Relaxed structures: Mg2HgZnTe4

In Mg2HgZnTe4, every Hg atom was replaced by Cd or Pb. Each began in the structure of Mg2HgZnTe4, and the atoms and the lattice relaxed within its symmetry.

Mg2HgZnTe4 (Pm), relaxed in HSE06 (VASP):
{"group": "Pm", "cell": {"a": 7.842, "b": 4.529, "c": 7.854, "beta": 109.55}, "sites": [["Hg", "1a", 0.252, 0, 0.753], ["Mg", "1a", 0.7504, 0, 0.2485], ["Mg", "1b", 0.7521, 0.5, 0.7518], ["Te", "1a", 0.3691, 0, 0.1365], ["Te", "1a", 0.869, 0, 0.6224], ["Te", "1b", 0.3748, 0.5, 0.611], ["Te", "1b", 0.8846, 0.5, 0.1282], ["Zn", "1b", 0.2479, 0.5, 0.2486]]}

Mg2HgZnTe4 (Pm), relaxed in PBEsol (VASP):
{"group": "Pm", "cell": {"a": 7.797, "b": 4.499, "c": 7.799, "beta": 109.48}, "sites": [["Hg", "1a", 0.2519, 0, 0.7532], ["Mg", "1a", 0.7494, 0, 0.2472], ["Mg", "1b", 0.752, 0.5, 0.7525], ["Te", "1a", 0.3671, 0, 0.1371], ["Te", "1a", 0.8694, 0, 0.6221], ["Te", "1b", 0.3736, 0.5, 0.6095], ["Te", "1b", 0.8878, 0.5, 0.1295], ["Zn", "1b", 0.2487, 0.5, 0.249]]}

Mg2CdZnTe4 (Pm), relaxed in HSE06 (VASP):
{"group": "Pm", "cell": {"a": 7.848, "b": 4.522, "c": 7.857, "beta": 109.56}, "sites": [["Cd", "1a", 0.2502, 0, 0.7516], ["Mg", "1a", 0.7502, 0, 0.2488], ["Mg", "1b", 0.7511, 0.5, 0.7518], ["Te", "1a", 0.3696, 0, 0.1357], ["Te", "1a", 0.8692, 0, 0.6227], ["Te", "1b", 0.3747, 0.5, 0.6116], ["Te", "1b", 0.8855, 0.5, 0.1284], ["Zn", "1b", 0.2494, 0.5, 0.2493]]}

Mg2CdZnTe4 (Pm), relaxed in r2SCAN (VASP):
{"group": "Pm", "cell": {"a": 7.84, "b": 4.517, "c": 7.851, "beta": 109.57}, "sites": [["Cd", "1a", 0.2498, 0, 0.7517], ["Mg", "1a", 0.7508, 0, 0.249], ["Mg", "1b", 0.7507, 0.5, 0.7521], ["Te", "1a", 0.3694, 0, 0.1362], ["Te", "1a", 0.8687, 0, 0.6228], ["Te", "1b", 0.374, 0.5, 0.6103], ["Te", "1b", 0.8867, 0.5, 0.1288], ["Zn", "1b", 0.2498, 0.5, 0.2491]]}

Mg2PbZnTe4 (Pm), relaxed in PBEsol (VASP):
{"group": "Pm", "cell": {"a": 7.484, "b": 4.499, "c": 8.648, "beta": 115.59}, "sites": [["Mg", "1a", 0.4719, 0, 0.7339], ["Mg", "1b", 0.0331, 0.5, 0.2546], ["Pb", "1a", 0.5617, 0, 0.2003], ["Te", "1a", 0.1705, 0, 0.842], ["Te", "1a", 0.2808, 0, 0.3685], ["Te", "1b", 0.7147, 0.5, 0.9037], ["Te", "1b", 0.7985, 0.5, 0.4307], ["Zn", "1b", 0.9688, 0.5, 0.7663]]}

Mg2PbZnTe4 (Pm), held on the lattice of Mg2HgZnTe4, relaxed in HSE06 (VASP):
{"group": "Pm", "cell": {"a": 7.842, "b": 4.529, "c": 7.854, "beta": 109.55}, "sites": [["Mg", "1a", 0.7532, 0, 0.2435], ["Mg", "1b", 0.7521, 0.5, 0.7495], ["Pb", "1a", 0.2502, 0, 0.7617], ["Te", "1a", 0.3843, 0, 0.1741], ["Te", "1a", 0.8438, 0, 0.6096], ["Te", "1b", 0.3858, 0.5, 0.5951], ["Te", "1b", 0.8853, 0.5, 0.1237], ["Zn", "1b", 0.2454, 0.5, 0.2428]]}

Mg2PbZnTe4 (Pm), held on the lattice of Mg2HgZnTe4, relaxed in PBEsol (VASP):
{"group": "Pm", "cell": {"a": 7.797, "b": 4.499, "c": 7.799, "beta": 109.48}, "sites": [["Mg", "1a", 0.7592, 0, 0.2339], ["Mg", "1b", 0.7356, 0.5, 0.7193], ["Pb", "1a", 0.2669, 0, 0.7959], ["Te", "1a", 0.3981, 0, 0.2169], ["Te", "1a", 0.8652, 0, 0.6049], ["Te", "1b", 0.3633, 0.5, 0.5942], ["Te", "1b", 0.878, 0.5, 0.099], ["Zn", "1b", 0.2336, 0.5, 0.2358]]}

Mg2PbZnTe4 (Pm), held on the lattice of Mg2HgZnTe4, relaxed in r2SCAN (VASP):
{"group": "Pm", "cell": {"a": 7.834, "b": 4.525, "c": 7.855, "beta": 109.56}, "sites": [["Mg", "1a", 0.754, 0, 0.244], ["Mg", "1b", 0.7509, 0.5, 0.7486], ["Pb", "1a", 0.2518, 0, 0.7638], ["Te", "1a", 0.3844, 0, 0.1765], ["Te", "1a", 0.8453, 0, 0.6102], ["Te", "1b", 0.3838, 0.5, 0.5927], ["Te", "1b", 0.8854, 0.5, 0.1229], ["Zn", "1b", 0.2445, 0.5, 0.2412]]}
